Relaxed structures: VPt2S6

Hydrostatic pressure was applied to VPt2S6. The atoms and the lattice relaxed at each pressure.

VPt2S6 (P-3m1), at 2 GPa, spin-polarized, relaxed in rev-vdW-DF2 (VASP):
{"group": "P-3m1", "cell": {"a": 3.494, "c": 14.763}, "sites": [["Pt", "2c", 0, 0, 0.3368], ["S", "2d", "1/3", "2/3", 0.0891], ["S", "2d", "1/3", "2/3", 0.4221], ["S", "2d", "1/3", "2/3", 0.7491], ["V", "1a", 0, 0, 0]]}

VPt2S6 (P-3m1), at 4 GPa, spin-polarized, relaxed in rev-vdW-DF2 (VASP):
{"group": "P-3m1", "cell": {"a": 3.482, "c": 14.427}, "sites": [["Pt", "2c", 0, 0, 0.3377], ["S", "2d", "1/3", "2/3", 0.0909], ["S", "2d", "1/3", "2/3", 0.4247], ["S", "2d", "1/3", "2/3", 0.7503], ["V", "1a", 0, 0, 0]]}

VPt2S6 (P-3m1), at 8 GPa, spin-polarized, relaxed in rev-vdW-DF2 (VASP):
{"group": "P-3m1", "cell": {"a": 3.456, "c": 14.009}, "sites": [["Pt", "2c", 0, 0, 0.3383], ["S", "2d", "1/3", "2/3", 0.0933], ["S", "2d", "1/3", "2/3", 0.4279], ["S", "2d", "1/3", "2/3", 0.7524], ["V", "1a", 0, 0, 0]]}

VPt2S6 (P-3m1), at 8 GPa, spin-polarized, relaxed in r2SCAN+rVV10 (VASP):
{"group": "P-3m1", "cell": {"a": 3.454, "c": 14.122}, "sites": [["Pt", "2c", 0, 0, 0.3382], ["S", "2d", "1/3", "2/3", 0.0925], ["S", "2d", "1/3", "2/3", 0.4261], ["S", "2d", "1/3", "2/3", 0.7508], ["V", "1a", 0, 0, 0]]}
